Computed properties of H4NiO2BrCl (Cm)

This crystal was modelled from H4MnO2Cl2 (C2/m) by replacing 50% of the Cl by Br in an ordered pattern, then replacing Mn by Ni.

Method
The geometry is from PBE (Quantum ESPRESSO, 45 Ry cutoff) under symmetry constraints. Single-point runs followed with the hybrid HSE06 (VASP).

Computing times, on virtual CPUs of a shared server
Method | k-points | One run
PBE (Quantum ESPRESSO) | 5×5×7 | 3.5 min on 2 CPUs
MS2 (VASP) | 5×5×7 | not given
HSE06 (VASP) | 3×3×4 | not given
One run is the wall time to compute the 9-atom cell from scratch, at fixed geometry with those k-points, plus any analysis of its bands, orbitals and charges, which differs between methods.

The HSE06 k-mesh misses a band edge, which was reached by a step of 0.09 eV along the PBE bands. The formation energy's elemental references include the Br2 molecule. Bulk H4NiO2BrCl was computed with parallel spins. At its relaxed geometry under PBE, one antiparallel start ends within 15 meV per magnetic atom, so the true order is left open.

Properties
Method | Band gap (eV) | Formation energy (eV/atom) | Spin moment per atom (μB) | Volume per atom (Å³)
PBE | 0.94 | −0.834 | 0.22 | 13.74
HSE06 | 3.74 | n/a | 0.22 | n/a

In PBE the valence edge is mainly Br p and Ni d; the conduction edge is mainly Ni d. In GPAW, PBE gives a band gap of 1.05 eV. Local-orbital PBEsol+U in the program SIESTA has no result, as it relaxes the parent to another structure. The machine-learned potential PET-OMat-S has no result, as it relaxes the parent to another structure.

Structure
The crystal is monoclinic (Cm). Its primitive cell in extended XYZ format, in Å:
9
Lattice="-4.3381 0.9716 -3.9189 4.3381 0.9716 -3.9189 0 -3.6313 -0.024" pbc="T T T"
H 1.771 -2.383 -3.183
H 1.756 0.511 -4.568
H -1.756 0.511 -4.568
H -1.771 -2.383 -3.183
O 2.282 -2.5 -4.024
O -2.282 -2.5 -4.024
Br 0 0.108 -6.135
Cl 0 -1.763 -1.727
Ni 0 -3.614 -0.084